YZrZn6 (P-6m2)

The starting structure is a calculated one from the Alexandria database (agm005805468).

r2SCAN: meta-GGA DFT (our DFT code), gave the structure
PBEsol: plane-wave DFT (our DFT code), relaxed for itself
MACE-MPA-0: machine-learned potential, relaxed for itself

Computing times, on virtual CPUs of a shared AMD EPYC server
Method | k-points | One run
r2SCAN (our DFT code) | 8×8×9 | 76 s on 1 CPU
r2SCAN (VASP) | 8×8×9 | not given
PBEsol (our DFT code) | 8×8×9 | 38 s on 1 CPU
OFR2 (VASP) | 8×8×9 | not given
r2SCAN+D3(BJ)-ATM (our DFT code) | 8×8×9 | 1.8 min on 1 CPU
HSE06 (our DFT code) | 7×7×7 | 74 s on 6 CPUs
HISS+SOC (our DFT code) | 7×7×7 | 5.1 min on 16 CPUs
MACE-MPA-0 | n/a | under 1 s on 1 CPU
One run is the wall time to compute the 8-atom cell from scratch, at fixed geometry with those k-points, plus any analysis of its bands, orbitals and charges, which differs between methods.

The density of states is a broadened average over interpolated bands, and can be 20% or more from the value at the Fermi level itself.

The crystal is hexagonal, P-6m2 (No. 187), with a = 6.029 Å, c = 4.330 Å. Its sites are Zn 3j (0.1781, 0.3563, 0), 3k (0.0353, 0.5176, 1/2); Y 1e (2/3, 1/3, 0); Zr 1b (0, 0, 1/2).

Property | r2SCAN | PBEsol | MACE-MPA-0
Formation energy (eV/atom) | −0.321 | −0.303 | −0.299
Volume per atom (Å³) | 17.04 | 16.62 | 17.55
Bulk modulus (GPa) | n/a | n/a | 75
Density of states at E_F (states/eV per atom) | 0.42 | 0.43 | n/a
Highest phonon at Γ (cm⁻¹) | n/a | 227 | 186

It has no band gap in r2SCAN, and the states at the Fermi level are mainly Zr d, Y d and Zn p. It has none in HSE06 or HISS+SOC either.

At 0 K, PBEsol finds it unstable against strain.